Relaxed structures: Cd

Hydrostatic pressure was applied to Cd. The atoms and the lattice relaxed at each pressure.

Cd (P63/mmc), relaxed in WC (ABINIT) (doubtful: the k-mesh, or the interpolation on it, may be too coarse):
{"group": "P6_3/mmc", "cell": {"a": 2.986, "c": 5.433}, "sites": [["Cd", "2c", "1/3", "2/3", 0.25]]}

Cd (P63/mmc), relaxed in rSCAN (VASP) (doubtful: the k-mesh, or the interpolation on it, may be too coarse):
{"group": "P6_3/mmc", "cell": {"a": 3.0, "c": 5.562}, "sites": [["Cd", "2c", "1/3", "2/3", 0.25]]}

Cd (P63/mmc), relaxed in optB88-vdW (SIESTA) (doubtful: it relaxed to a cell whose proportions differ from the given one's by over 8%):
{"group": "P6_3/mmc", "cell": {"a": 3.101, "c": 5.28}, "sites": [["Cd", "2c", "1/3", "2/3", 0.25]]}

Cd (P63/mmc), at 1.5 GPa, relaxed in r2SCAN (VASP) (doubtful):
{"group": "P6_3/mmc", "cell": {"a": 3.008, "c": 5.359}, "sites": [["Cd", "2c", "1/3", "2/3", 0.25]]}

Cd (P63/mmc), at 1.5 GPa, relaxed in PBEsol (VASP) (doubtful: the k-mesh, or the interpolation on it, may be too coarse):
{"group": "P6_3/mmc", "cell": {"a": 2.991, "c": 5.244}, "sites": [["Cd", "2c", "1/3", "2/3", 0.25]]}

Cd (P63/mmc), at 1.5 GPa, relaxed in rSCAN (VASP) (doubtful: the k-mesh, or the interpolation on it, may be too coarse):
{"group": "P6_3/mmc", "cell": {"a": 3.017, "c": 5.313}, "sites": [["Cd", "2c", "1/3", "2/3", 0.25]]}

Cd (P63/mmc), at 1.5 GPa, relaxed in optB88-vdW (SIESTA) (doubtful: the k-mesh, or the interpolation on it, may be too coarse):
{"group": "P6_3/mmc", "cell": {"a": 3.061, "c": 5.276}, "sites": [["Cd", "2c", "1/3", "2/3", 0.25]]}

Cd (P63/mmc), at 3 GPa, relaxed in rSCAN (VASP) (doubtful: the k-mesh, or the interpolation on it, may be too coarse):
{"group": "P6_3/mmc", "cell": {"a": 2.999, "c": 5.262}, "sites": [["Cd", "2c", "1/3", "2/3", 0.25]]}

Cd (P63/mmc), at 3 GPa, relaxed in optB88-vdW (SIESTA) (doubtful: the k-mesh, or the interpolation on it, may be too coarse):
{"group": "P6_3/mmc", "cell": {"a": 3.038, "c": 5.248}, "sites": [["Cd", "2c", "1/3", "2/3", 0.25]]}

Cd (P63/mmc), at 4.5 GPa, relaxed in r2SCAN (VASP) (doubtful: the k-mesh, or the interpolation on it, may be too coarse):
{"group": "P6_3/mmc", "cell": {"a": 2.982, "c": 5.232}, "sites": [["Cd", "2c", "1/3", "2/3", 0.25]]}

Cd (P63/mmc), at 4.5 GPa, relaxed in PBEsol (VASP) (doubtful: the k-mesh, or the interpolation on it, may be too coarse):
{"group": "P6_3/mmc", "cell": {"a": 2.957, "c": 5.16}, "sites": [["Cd", "2c", "1/3", "2/3", 0.25]]}

Cd (P63/mmc), at 4.5 GPa, relaxed in WC (ABINIT) (doubtful: the k-mesh, or the interpolation on it, may be too coarse):
{"group": "P6_3/mmc", "cell": {"a": 2.957, "c": 5.176}, "sites": [["Cd", "2c", "1/3", "2/3", 0.25]]}

Cd (P63/mmc), at 4.5 GPa, relaxed in rSCAN (VASP) (doubtful: the k-mesh, or the interpolation on it, may be too coarse):
{"group": "P6_3/mmc", "cell": {"a": 2.982, "c": 5.219}, "sites": [["Cd", "2c", "1/3", "2/3", 0.25]]}

Cd (P63/mmc), at 4.5 GPa, relaxed in optB88-vdW (SIESTA) (doubtful: the k-mesh, or the interpolation on it, may be too coarse):
{"group": "P6_3/mmc", "cell": {"a": 3.02, "c": 5.204}, "sites": [["Cd", "2c", "1/3", "2/3", 0.25]]}
